Relaxed structures: Fe2Co3Ni3

One point defect at a time was put into Fe2Co3Ni3: H interstitial; O interstitial. The perfect cell has 32 atoms. Its lattice was held, and the atoms relaxed.

Fe2Co3Ni3 (P-4m2), spin-polarized, relaxed in LDA:
{"group": "P-4m2", "cell": {"a": 3.462, "c": 6.806}, "sites": [["Co", "1c", 0.5, 0.5, 0.5], ["Co", "2g", 0, 0.5, 0.7483], ["Fe", "1a", 0, 0, 0], ["Fe", "1d", 0, 0, 0.5], ["Ni", "1b", 0.5, 0.5, 0], ["Ni", "2g", 0, 0.5, 0.2487]]}

A neutral H interstitial in Fe2Co3Ni3 (P-4m2), 32-atom cell, spin-polarized, relaxed in LDA:
33
Lattice="0 6.9244 0 -6.9244 0 0 3.4622 3.4622 6.8058" pbc="T T T"
Fe -3.402 0 0.001
Fe -0.06 0 0.001
Fe -3.461 3.462 -0.001
Fe -0.002 3.462 -0.001
H -5.193 6.924 0.017
Ni -3.457 1.734 1.696
Ni -0.006 1.734 1.696
Co -5.193 3.462 1.719
Co -1.731 3.462 1.715
Ni -3.457 5.19 1.696
Ni -0.006 5.19 1.696
Co -5.193 6.924 1.747
Co -1.731 6.924 1.718
Co -5.193 1.732 3.4
Fe -3.463 3.462 3.399
Fe 0 3.462 3.399
Co -5.193 5.192 3.4
Co -1.731 5.195 3.407
Fe -3.46 6.924 3.406
Fe -0.002 6.924 3.406
Co -1.731 8.654 3.407
Ni -1.731 3.462 5.087
Ni 1.731 3.462 5.105
Co -3.469 5.197 5.086
Co 0.007 5.197 5.086
Ni -1.731 6.924 5.112
Ni 1.731 6.924 5.111
Co -3.469 8.651 5.086
Co 0.007 8.651 5.086
Ni -1.731 5.22 6.804
Ni 1.731 5.201 6.804
Ni -1.731 8.629 6.804
Ni 1.731 8.647 6.804

A neutral O interstitial in Fe2Co3Ni3 (P-4m2), 32-atom cell, spin-polarized, relaxed in LDA:
33
Lattice="0 6.9244 0 -6.9244 0 0 3.4622 3.4622 6.8058" pbc="T T T"
Ni -5.193 1.86 0.001
Ni -5.193 5.064 0.001
O -5.193 6.924 0.071
Ni -3.441 1.747 1.706
Ni -0.021 1.747 1.706
Co -5.193 3.462 1.745
Co -1.731 3.462 1.711
Ni -3.441 5.178 1.706
Ni -0.021 5.178 1.706
Co -1.731 6.924 1.706
Co -5.193 6.924 1.874
Co 1.731 1.742 3.406
Fe -3.468 3.462 3.394
Fe 0.006 3.462 3.394
Co -1.731 5.2 3.399
Co 1.731 5.182 3.406
Fe -3.437 6.924 3.408
Fe -0.025 6.924 3.408
Co -1.731 8.648 3.399
Ni -1.731 3.462 4.996
Ni 1.731 3.462 5.101
Co -3.481 5.208 5.07
Co 0.019 5.208 5.07
Ni -1.731 6.924 5.096
Ni 1.731 6.924 5.102
Co -3.481 8.641 5.07
Co 0.019 8.641 5.07
Fe 0.118 3.462 6.798
Fe 3.344 3.462 6.798
Ni 1.731 5.208 6.799
Fe 0.019 6.924 6.801
Fe 3.443 6.924 6.801
Ni 1.731 8.641 6.799
